Relaxed structures: SnZrNb2S8

In SnZrNb2S8, one Sn atom in 4 was replaced by Al, Cu or Pb. All runs used one cell of 48 atoms, in which the atoms and the lattice relaxed.

SnZrNb2S8 (P3m1), relaxed in r2SCAN+D3(BJ):
{"group": "P3m1", "cell": {"a": 3.525, "c": 23.495}, "sites": [["Nb", "1a", 0, 0, 0.502], ["Nb", "1a", 0, 0, 0.7473], ["S", "1b", "1/3", "2/3", 0.0618], ["S", "1b", "1/3", "2/3", 0.3173], ["S", "1b", "1/3", "2/3", 0.5641], ["S", "1b", "1/3", "2/3", 0.8093], ["S", "1c", "2/3", "1/3", 0.1889], ["S", "1c", "2/3", "1/3", 0.44], ["S", "1c", "2/3", "1/3", 0.6851], ["S", "1c", "2/3", "1/3", 0.9334], ["Sn", "1a", 0, 0, 0.9977], ["Zr", "1a", 0, 0, 0.2531]]}

SnZrNb2S8 (P3m1), relaxed in rVV10:
{"group": "P3m1", "cell": {"a": 3.573, "c": 23.462}, "sites": [["Nb", "1a", 0, 0, 0.5019], ["Nb", "1a", 0, 0, 0.7478], ["S", "1b", "1/3", "2/3", 0.0634], ["S", "1b", "1/3", "2/3", 0.3175], ["S", "1b", "1/3", "2/3", 0.5649], ["S", "1b", "1/3", "2/3", 0.8106], ["S", "1c", "2/3", "1/3", 0.188], ["S", "1c", "2/3", "1/3", 0.439], ["S", "1c", "2/3", "1/3", 0.6848], ["S", "1c", "2/3", "1/3", 0.9317], ["Sn", "1a", 0, 0, 0.9977], ["Zr", "1a", 0, 0, 0.2527]]}

Al substituting for Sn in SnZrNb2S8 (P3m1), 1 in 4, relaxed in r2SCAN+D3(BJ):
{"group": "P3m1", "cell": {"a": 7.016, "c": 23.25}, "sites": [["Al", "1a", 0, 0, 0.996], ["Nb", "1a", 0, 0, 0.5021], ["Nb", "1a", 0, 0, 0.7502], ["Nb", "3d", 0.5, 0, 0.5021], ["Nb", "3d", 0.5, 0.0001, 0.7505], ["S", "1b", "1/3", "2/3", 0.1864], ["S", "1b", "1/3", "2/3", 0.4392], ["S", "1b", "1/3", "2/3", 0.6872], ["S", "1b", "1/3", "2/3", 0.9304], ["S", "1c", "2/3", "1/3", 0.0617], ["S", "1c", "2/3", "1/3", 0.3168], ["S", "1c", "2/3", "1/3", 0.5652], ["S", "1c", "2/3", "1/3", 0.8133], ["S", "3d", 0.1598, 0.3196, 0.0581], ["S", "3d", 0.1664, 0.3328, 0.8131], ["S", "3d", 0.1667, 0.3333, 0.5652], ["S", "3d", 0.1668, 0.3337, 0.3169], ["S", "3d", 0.3205, 0.1602, 0.9337], ["S", "3d", 0.3328, 0.1664, 0.1866], ["S", "3d", 0.3333, 0.1667, 0.4392], ["S", "3d", 0.3337, 0.1668, 0.6871], ["Sn", "3d", 0.5, 0, 0.9964], ["Zr", "1a", 0, 0, 0.2514], ["Zr", "3d", 0.0001, 0.5, 0.2511]]}

Al substituting for Sn in SnZrNb2S8 (P3m1), 1 in 4, relaxed in rVV10:
{"group": "P3m1", "cell": {"a": 7.107, "c": 23.333}, "sites": [["Al", "1a", 0, 0, 0.9967], ["Nb", "1a", 0, 0, 0.5019], ["Nb", "1a", 0, 0, 0.75], ["Nb", "3d", 0.5, 0, 0.5018], ["Nb", "3d", 0.5001, 0.0001, 0.7503], ["S", "1b", "1/3", "2/3", 0.1859], ["S", "1b", "1/3", "2/3", 0.4384], ["S", "1b", "1/3", "2/3", 0.6864], ["S", "1b", "1/3", "2/3", 0.9296], ["S", "1c", "2/3", "1/3", 0.0637], ["S", "1c", "2/3", "1/3", 0.3169], ["S", "1c", "2/3", "1/3", 0.5656], ["S", "1c", "2/3", "1/3", 0.8138], ["S", "3d", 0.1588, 0.3177, 0.0598], ["S", "3d", 0.1664, 0.3327, 0.8135], ["S", "3d", 0.1667, 0.3333, 0.5656], ["S", "3d", 0.1669, 0.3337, 0.3171], ["S", "3d", 0.3185, 0.1593, 0.9332], ["S", "3d", 0.3328, 0.1664, 0.1861], ["S", "3d", "1/3", "1/6", 0.4384], ["S", "3d", 0.3337, 0.1669, 0.6863], ["Sn", "3d", 0.5, 0, 0.997], ["Zr", "1a", 0, 0, 0.2514], ["Zr", "3d", 0.0001, 0.5001, 0.2509]]}

Cu substituting for Sn in SnZrNb2S8 (P3m1), 1 in 4, relaxed in r2SCAN+D3(BJ):
{"group": "P3m1", "cell": {"a": 7.008, "c": 23.33}, "sites": [["Cu", "1a", 0, 0, 0.9965], ["Nb", "1a", 0, 0, 0.5021], ["Nb", "1a", 0, 0, 0.7496], ["Nb", "3d", 0.0001, 0.5, 0.5021], ["Nb", "3d", 0.5004, 0.0007, 0.75], ["S", "1b", "1/3", "2/3", 0.1862], ["S", "1b", "1/3", "2/3", 0.4393], ["S", "1b", "1/3", "2/3", 0.687], ["S", "1b", "1/3", "2/3", 0.9316], ["S", "1c", "2/3", "1/3", 0.0617], ["S", "1c", "2/3", "1/3", 0.3165], ["S", "1c", "2/3", "1/3", 0.565], ["S", "1c", "2/3", "1/3", 0.8131], ["S", "3d", 0.1589, 0.3179, 0.058], ["S", "3d", 0.1664, 0.3328, 0.8124], ["S", "3d", 0.1667, 0.3333, 0.5651], ["S", "3d", 0.1669, 0.3338, 0.3166], ["S", "3d", 0.3183, 0.1592, 0.935], ["S", "3d", 0.3329, 0.1664, 0.1867], ["S", "3d", 0.3333, 0.1667, 0.4393], ["S", "3d", 0.3336, 0.1668, 0.6868], ["Sn", "3d", 0.5, 0.0001, 0.9968], ["Zr", "1a", 0, 0, 0.2515], ["Zr", "3d", 0, 0.5, 0.2511]]}

Cu substituting for Sn in SnZrNb2S8 (P3m1), 1 in 4, relaxed in rVV10:
{"group": "P3m1", "cell": {"a": 7.102, "c": 23.362}, "sites": [["Cu", "1a", 0, 0, 0.9968], ["Nb", "1a", 0, 0, 0.5019], ["Nb", "1a", 0, 0, 0.7497], ["Nb", "3d", 0.0001, 0.5, 0.5019], ["Nb", "3d", 0.5005, 0.001, 0.7501], ["S", "1b", "1/3", "2/3", 0.1855], ["S", "1b", "1/3", "2/3", 0.4384], ["S", "1b", "1/3", "2/3", 0.6864], ["S", "1b", "1/3", "2/3", 0.9305], ["S", "1c", "2/3", "1/3", 0.0635], ["S", "1c", "2/3", "1/3", 0.3167], ["S", "1c", "2/3", "1/3", 0.5655], ["S", "1c", "2/3", "1/3", 0.814], ["S", "3d", 0.1587, 0.3174, 0.0598], ["S", "3d", 0.1664, 0.3328, 0.8132], ["S", "3d", 0.1667, 0.3333, 0.5656], ["S", "3d", 0.1669, 0.3338, 0.3169], ["S", "3d", 0.3179, 0.1589, 0.9339], ["S", "3d", 0.3328, 0.1664, 0.186], ["S", "3d", 0.3333, 0.1667, 0.4384], ["S", "3d", 0.3336, 0.1668, 0.6861], ["Sn", "3d", 0.5, 0, 0.9972], ["Zr", "1a", 0, 0, 0.2514], ["Zr", "3d", 0, 0.5, 0.2509]]}

Pb substituting for Sn in SnZrNb2S8 (P3m1), 1 in 4, relaxed in r2SCAN+D3(BJ):
{"group": "P3m1", "cell": {"a": 7.068, "c": 23.489}, "sites": [["Nb", "1a", 0, 0, 0.5021], ["Nb", "1a", 0, 0, 0.7471], ["Nb", "3d", 0.5, 0, 0.5021], ["Nb", "3d", 0.5001, 0.0002, 0.7469], ["Pb", "1a", 0, 0, 0.9976], ["S", "1b", "1/3", "2/3", 0.1898], ["S", "1b", "1/3", "2/3", 0.4402], ["S", "1b", "1/3", "2/3", 0.685], ["S", "1b", "1/3", "2/3", 0.933], ["S", "1c", "2/3", "1/3", 0.0617], ["S", "1c", "2/3", "1/3", 0.3177], ["S", "1c", "2/3", "1/3", 0.564], ["S", "1c", "2/3", "1/3", 0.8087], ["S", "3d", 0.1665, 0.333, 0.3176], ["S", "3d", 0.1667, 0.3333, 0.564], ["S", "3d", 0.1667, 0.3334, 0.8089], ["S", "3d", 0.1723, 0.3445, 0.0631], ["S", "3d", 0.3332, 0.1666, 0.685], ["S", "3d", 0.3333, 0.1667, 0.4402], ["S", "3d", 0.3335, 0.1668, 0.1895], ["S", "3d", 0.344, 0.172, 0.9317], ["Sn", "3d", 0.5, 0, 0.9974], ["Zr", "1a", 0, 0, 0.2533], ["Zr", "3d", 0.5, 0, 0.2535]]}

Pb substituting for Sn in SnZrNb2S8 (P3m1), 1 in 4, relaxed in rVV10:
{"group": "P3m1", "cell": {"a": 7.165, "c": 23.474}, "sites": [["Nb", "1a", 0, 0, 0.502], ["Nb", "1a", 0, 0, 0.7476], ["Nb", "3d", 0.5, 0, 0.5019], ["Nb", "3d", 0.5002, 0.0004, 0.7474], ["Pb", "1a", 0, 0, 0.9977], ["S", "1b", "1/3", "2/3", 0.189], ["S", "1b", "1/3", "2/3", 0.4393], ["S", "1b", "1/3", "2/3", 0.6847], ["S", "1b", "1/3", "2/3", 0.9313], ["S", "1c", "2/3", "1/3", 0.0633], ["S", "1c", "2/3", "1/3", 0.318], ["S", "1c", "2/3", "1/3", 0.5647], ["S", "1c", "2/3", "1/3", 0.8098], ["S", "3d", 0.1664, 0.3329, 0.3178], ["S", "3d", 0.1667, 0.3333, 0.5647], ["S", "3d", 0.1668, 0.3335, 0.8101], ["S", "3d", 0.1728, 0.3456, 0.0648], ["S", "3d", 0.333, 0.1665, 0.6846], ["S", "3d", 0.3333, 0.1667, 0.4393], ["S", "3d", 0.3336, 0.1668, 0.1886], ["S", "3d", 0.3447, 0.1724, 0.93], ["Sn", "3d", 0.5, 0, 0.9974], ["Zr", "1a", 0, 0, 0.2529], ["Zr", "3d", 0.5, 0, 0.2532]]}
